Relaxed structures: Ru5Pt

In Ru5Pt, one Ru atom in 30 (next to 3 Pt and 9 Ru) was replaced by Cu, Ir or Au. All runs used one cell of 36 atoms, in which the atoms and the lattice relaxed.

Ru5Pt (P-62m), relaxed in HSE06:
{"group": "P-62m", "cell": {"a": 4.676, "c": 4.271}, "sites": [["Pt", "1a", 0, 0, 0], ["Ru", "2c", "1/3", "2/3", 0], ["Ru", "3g", 0, 0.6583, 0.5]]}

Ru5Pt (P-62m), relaxed in HSE12s:
{"group": "P-62m", "cell": {"a": 4.659, "c": 4.255}, "sites": [["Pt", "1a", 0, 0, 0], ["Ru", "2c", "1/3", "2/3", 0], ["Ru", "3g", 0, 0.6577, 0.5]]}

Cu substituting for Ru (next to 3 Pt and 9 Ru) in Ru5Pt (P-62m), 1 in 30, relaxed in r2SCAN:
{"group": "P-6", "cell": {"a": 8.149, "c": 8.597}, "sites": [["Cu", "1c", "1/3", "2/3", 0], ["Pt", "3j", 0.0014, 0.6666, 0], ["Pt", "3k", 0.0021, 0.6667, 0.5], ["Ru", "1a", 0, 0, 0], ["Ru", "1b", 0, 0, 0.5], ["Ru", "1d", "1/3", "2/3", 0.5], ["Ru", "1e", "2/3", "1/3", 0], ["Ru", "1f", "2/3", "1/3", 0.5], ["Ru", "3j", 0.3323, 0.0033, 0], ["Ru", "3k", 0.3325, 0.0012, 0.5], ["Ru", "6l", 0.1064, 0.2207, 0.25], ["Ru", "6l", 0.1148, 0.5505, 0.2515], ["Ru", "6l", 0.4467, 0.222, 0.2498]]}

Cu substituting for Ru (next to 3 Pt and 9 Ru) in Ru5Pt (P-62m), 1 in 30, relaxed in PBEsol:
{"group": "P-6", "cell": {"a": 8.107, "c": 8.569}, "sites": [["Cu", "1c", "1/3", "2/3", 0], ["Pt", "3j", 0.0009, 0.6667, 0], ["Pt", "3k", 0.0019, 0.6668, 0.5], ["Ru", "1a", 0, 0, 0], ["Ru", "1b", 0, 0, 0.5], ["Ru", "1d", "1/3", "2/3", 0.5], ["Ru", "1e", "2/3", "1/3", 0], ["Ru", "1f", "2/3", "1/3", 0.5], ["Ru", "3j", 0.3324, 0.003, 0], ["Ru", "3k", 0.3326, 0.001, 0.5], ["Ru", "6l", 0.1071, 0.221, 0.25], ["Ru", "6l", 0.1143, 0.5512, 0.2513], ["Ru", "6l", 0.4464, 0.222, 0.2499]]}

Cu substituting for Ru (next to 3 Pt and 9 Ru) in Ru5Pt (P-62m), 1 in 30, relaxed in HSE06:
{"group": "P-6", "cell": {"a": 8.104, "c": 8.528}, "sites": [["Cu", "1c", "1/3", "2/3", 0], ["Pt", "3j", 0.001, 0.6659, 0], ["Pt", "3k", 0.0023, 0.6663, 0.5], ["Ru", "1a", 0, 0, 0], ["Ru", "1b", 0, 0, 0.5], ["Ru", "1d", "1/3", "2/3", 0.5], ["Ru", "1e", "2/3", "1/3", 0], ["Ru", "1f", "2/3", "1/3", 0.5], ["Ru", "3j", 0.3314, 0.0038, 0], ["Ru", "3k", 0.3313, 0.0016, 0.5], ["Ru", "6l", 0.1049, 0.2198, 0.2501], ["Ru", "6l", 0.1155, 0.5484, 0.2524], ["Ru", "6l", 0.4474, 0.2214, 0.2497]]}

Ir substituting for Ru (next to 3 Pt and 9 Ru) in Ru5Pt (P-62m), 1 in 30, relaxed in r2SCAN:
{"group": "P-6", "cell": {"a": 8.153, "c": 8.619}, "sites": [["Ir", "1c", "1/3", "2/3", 0], ["Pt", "3j", 0.3334, 0.3319, 0], ["Pt", "3k", 0.0002, 0.6667, 0.5], ["Ru", "1a", 0, 0, 0], ["Ru", "1b", 0, 0, 0.5], ["Ru", "1d", "1/3", "2/3", 0.5], ["Ru", "1e", "2/3", "1/3", 0], ["Ru", "1f", "2/3", "1/3", 0.5], ["Ru", "3j", 0.3336, 0.0011, 0], ["Ru", "3k", 0.3333, 0.0004, 0.5], ["Ru", "6l", 0.1067, 0.2198, 0.2504], ["Ru", "6l", 0.1126, 0.5531, 0.2511], ["Ru", "6l", 0.4464, 0.2202, 0.2504]]}

Ir substituting for Ru (next to 3 Pt and 9 Ru) in Ru5Pt (P-62m), 1 in 30, relaxed in PBEsol:
{"group": "P-6", "cell": {"a": 8.113, "c": 8.589}, "sites": [["Ir", "1c", "1/3", "2/3", 0], ["Pt", "3j", 0.3333, 0.3319, 0], ["Pt", "3k", 0.0001, 0.6667, 0.5], ["Ru", "1a", 0, 0, 0], ["Ru", "1b", 0, 0, 0.5], ["Ru", "1d", "1/3", "2/3", 0.5], ["Ru", "1e", "2/3", "1/3", 0], ["Ru", "1f", "2/3", "1/3", 0.5], ["Ru", "3j", 0.3336, 0.001, 0], ["Ru", "3k", 0.3333, 0.0004, 0.5], ["Ru", "6l", 0.1072, 0.22, 0.2504], ["Ru", "6l", 0.1124, 0.5534, 0.251], ["Ru", "6l", 0.4462, 0.2204, 0.2504]]}

Ir substituting for Ru (next to 3 Pt and 9 Ru) in Ru5Pt (P-62m), 1 in 30, relaxed in HSE06:
{"group": "P-6", "cell": {"a": 8.1, "c": 8.555}, "sites": [["Ir", "1c", "1/3", "2/3", 0], ["Pt", "3j", 0.3334, 0.332, 0], ["Pt", "3k", 0.0002, 0.6667, 0.5], ["Ru", "1a", 0, 0, 0], ["Ru", "1b", 0, 0, 0.5], ["Ru", "1d", "1/3", "2/3", 0.5], ["Ru", "1e", "2/3", "1/3", 0], ["Ru", "1f", "2/3", "1/3", 0.5], ["Ru", "3j", 0.3337, 0.0015, 0], ["Ru", "3k", 0.3332, 0.0006, 0.5], ["Ru", "6l", 0.1056, 0.2192, 0.2505], ["Ru", "6l", 0.113, 0.5524, 0.2513], ["Ru", "6l", 0.4469, 0.2197, 0.2506]]}

Au substituting for Ru (next to 3 Pt and 9 Ru) in Ru5Pt (P-62m), 1 in 30, relaxed in r2SCAN:
{"group": "P-6", "cell": {"a": 8.168, "c": 8.644}, "sites": [["Au", "1c", "1/3", "2/3", 0], ["Pt", "3j", 0.3333, 0.3299, 0], ["Pt", "3k", 0.0019, 0.6677, 0.5], ["Ru", "1a", 0, 0, 0], ["Ru", "1b", 0, 0, 0.5], ["Ru", "1d", "1/3", "2/3", 0.5], ["Ru", "1e", "2/3", "1/3", 0], ["Ru", "1f", "2/3", "1/3", 0.5], ["Ru", "3j", 0.3339, 0.0077, 0], ["Ru", "3k", 0.3318, 0.0021, 0.5], ["Ru", "6l", 0.1065, 0.2205, 0.2504], ["Ru", "6l", 0.11, 0.5491, 0.2562], ["Ru", "6l", 0.4462, 0.2222, 0.2511]]}

Au substituting for Ru (next to 3 Pt and 9 Ru) in Ru5Pt (P-62m), 1 in 30, relaxed in PBEsol:
{"group": "P-6", "cell": {"a": 8.126, "c": 8.613}, "sites": [["Au", "1c", "1/3", "2/3", 0], ["Pt", "3j", 0.3333, 0.3297, 0], ["Pt", "3k", 0.0016, 0.6677, 0.5], ["Ru", "1a", 0, 0, 0], ["Ru", "1b", 0, 0, 0.5], ["Ru", "1d", "1/3", "2/3", 0.5], ["Ru", "1e", "2/3", "1/3", 0], ["Ru", "1f", "2/3", "1/3", 0.5], ["Ru", "3j", 0.3338, 0.0069, 0], ["Ru", "3k", 0.332, 0.0017, 0.5], ["Ru", "6l", 0.1072, 0.2208, 0.2504], ["Ru", "6l", 0.11, 0.55, 0.2557], ["Ru", "6l", 0.446, 0.2221, 0.2511]]}

Au substituting for Ru (next to 3 Pt and 9 Ru) in Ru5Pt (P-62m), 1 in 30, relaxed in HSE06:
{"group": "P-6", "cell": {"a": 8.119, "c": 8.576}, "sites": [["Au", "1c", "1/3", "2/3", 0], ["Pt", "3j", 0.3336, 0.3304, 0], ["Pt", "3k", 0.0025, 0.6671, 0.5], ["Ru", "1a", 0, 0, 0], ["Ru", "1b", 0, 0, 0.5], ["Ru", "1d", "1/3", "2/3", 0.5], ["Ru", "1e", "2/3", "1/3", 0], ["Ru", "1f", "2/3", "1/3", 0.5], ["Ru", "3j", 0.3341, 0.0093, 0], ["Ru", "3k", 0.3307, 0.0029, 0.5], ["Ru", "6l", 0.1049, 0.2194, 0.2507], ["Ru", "6l", 0.1109, 0.5469, 0.2572], ["Ru", "6l", 0.4465, 0.2217, 0.2514]]}

Au substituting for Ru (next to 3 Pt and 9 Ru) in Ru5Pt (P-62m), 1 in 30, relaxed in HSE12s:
{"group": "P-6", "cell": {"a": 8.093, "c": 8.543}, "sites": [["Au", "1c", "1/3", "2/3", 0], ["Pt", "3j", 0.3337, 0.3305, 0], ["Pt", "3k", 0.0024, 0.667, 0.5], ["Ru", "1a", 0, 0, 0], ["Ru", "1b", 0, 0, 0.5], ["Ru", "1d", "1/3", "2/3", 0.5], ["Ru", "1e", "2/3", "1/3", 0], ["Ru", "1f", "2/3", "1/3", 0.5], ["Ru", "3j", 0.3341, 0.0096, 0], ["Ru", "3k", 0.3305, 0.0029, 0.5], ["Ru", "6l", 0.1042, 0.219, 0.2508], ["Ru", "6l", 0.1112, 0.5466, 0.2575], ["Ru", "6l", 0.4468, 0.2212, 0.2514]]}
